Relaxed structures: Pd20Te7

In Pd20Te7, one Te atom in 14 (12-fold site) was replaced by S, Se or Br. All runs used one cell of 54 atoms, in which the atoms and the lattice relaxed.

Pd20Te7 (R-3), relaxed in PBEsol:
{"group": "R-3", "cell": {"a": 11.81, "c": 11.168}, "sites": [["Pd", "6c", 0, 0, 0.3794], ["Pd", "18f", 0.0069, 0.7746, 0.4527], ["Pd", "18f", 0.0339, 0.8547, 0.1875], ["Pd", "18f", 0.0496, 0.7952, 0.9384], ["Te", "3a", 0, 0, 0], ["Te", "18f", 0.0357, 0.8044, 0.6858]]}

S substituting for Te (12-fold site) in Pd20Te7 (R-3), 1 in 14, relaxed in PBEsol:
54
Lattice="0.0001 -6.8011 -7.4315 5.8903 -3.4002 7.4312 -5.8896 -3.3997 7.4308" pbc="T T T"
Pd 0.002 -6.803 -3.219
Pd -1.46 -9.135 -1.412
Pd 2.755 -6.904 -1.412
Pd -1.286 -4.369 -1.412
Pd 0.003 -6.802 -0.51
Te 1.622 -8.747 0.254
Te -2.491 -7.232 0.254
Te 0.877 -4.427 0.255
Pd -3.417 -9.781 0.667
Pd 4.292 -8.274 0.668
Pd -0.868 -2.351 0.668
Pd -0.748 -8.86 1.472
Pd 2.161 -6.423 1.472
Pd -1.404 -5.123 1.472
Pd 3.725 -10.592 2.24
Pd -5.142 -8.132 2.24
Pd 1.423 -1.683 2.24
Pd 1.66 -8.802 3.017
Pd -2.559 -7.238 3.017
Pd 0.906 -4.366 3.018
Te -3.405 -9.79 3.432
Te 4.293 -8.259 3.432
Te -0.882 -2.358 3.432
Te 0.002 -6.802 3.728
Te 1.024 -11.248 3.913
Te -4.36 -5.464 3.912
Te 3.342 -3.693 3.914
Pd -0.934 -9.478 4.351
Pd 2.788 -6.274 4.351
Pd -1.847 -4.654 4.351
Pd 3.161 -10.114 5.108
Pd -4.444 -7.881 5.108
Pd 1.292 -2.411 5.108
Pd -1.098 -12.226 5.404
Pd 5.249 -5.044 5.403
Pd -4.142 -3.136 5.402
Pd 1.174 -8.232 5.767
Pd -1.822 -7.102 5.768
Pd 0.654 -5.073 5.767
Pd 0.948 -10.987 6.817
Pd -4.094 -5.527 6.816
Pd 3.153 -3.892 6.816
Te -0.985 -9.193 7.206
Te 2.568 -6.463 7.206
Te -1.573 -4.751 7.206
Pd 0.003 -6.803 7.914
Pd 1.558 -8.969 8.72
Pd -2.651 -7.064 8.72
Pd 1.101 -4.373 8.72
Pd -1.102 -9.229 9.827
Pd 2.658 -6.545 9.827
Pd -1.548 -4.63 9.827
Pd 0.003 -6.801 10.587
S 0.009 -6.803 14.587

Se substituting for Te (12-fold site) in Pd20Te7 (R-3), 1 in 14, relaxed in PBEsol:
{"group": "R3", "cell": {"a": 11.781, "c": 22.325}, "sites": [["Pd", "3a", 0, 0, 0.1911], ["Pd", "3a", 0, 0, 0.3116], ["Pd", "3a", 0, 0, 0.6889], ["Pd", "3a", 0, 0, 0.8089], ["Pd", "9b", 0.0042, 0.772, 0.2731], ["Pd", "9b", 0.0114, 0.7763, 0.7741], ["Pd", "9b", 0.0317, 0.8571, 0.9065], ["Pd", "9b", 0.0344, 0.8502, 0.405], ["Pd", "9b", 0.047, 0.8002, 0.0301], ["Pd", "9b", 0.0483, 0.7938, 0.5305], ["Pd", "9b", 0.1054, 0.4337, 0.8942], ["Pd", "9b", 0.1105, 0.4327, 0.3936], ["Pd", "9b", 0.1302, 0.4167, 0.1368], ["Pd", "9b", 0.1303, 0.4156, 0.6383], ["Pd", "9b", 0.1786, 0.0327, 0.5945], ["Pd", "9b", 0.1838, 0.0345, 0.0964], ["Se", "3a", 0, 0, 0.9981], ["Te", "3a", 0, 0, 0.5006], ["Te", "9b", 0.0365, 0.8035, 0.6575], ["Te", "9b", 0.0377, 0.8068, 0.1566], ["Te", "9b", 0.138, 0.4357, 0.5104], ["Te", "9b", 0.1387, 0.4338, 0.0105]]}

Br substituting for Te (12-fold site) in Pd20Te7 (R-3), 1 in 14, relaxed in PBEsol:
{"group": "R-3", "cell": {"a": 11.843, "c": 22.142}, "sites": [["Br", "3a", 0, 0, 0], ["Pd", "6c", 0, 0, 0.1893], ["Pd", "6c", 0, 0, 0.312], ["Pd", "18f", 0.0151, 0.7766, 0.7738], ["Pd", "18f", 0.0157, 0.7819, 0.2734], ["Pd", "18f", 0.0322, 0.8482, 0.4043], ["Pd", "18f", 0.0411, 0.7939, 0.5295], ["Pd", "18f", 0.0411, 0.8429, 0.9018], ["Pd", "18f", 0.049, 0.7993, 0.0296], ["Te", "3b", 0, 0, 0.5], ["Te", "18f", 0.0363, 0.8041, 0.6567], ["Te", "18f", 0.0432, 0.812, 0.155]]}
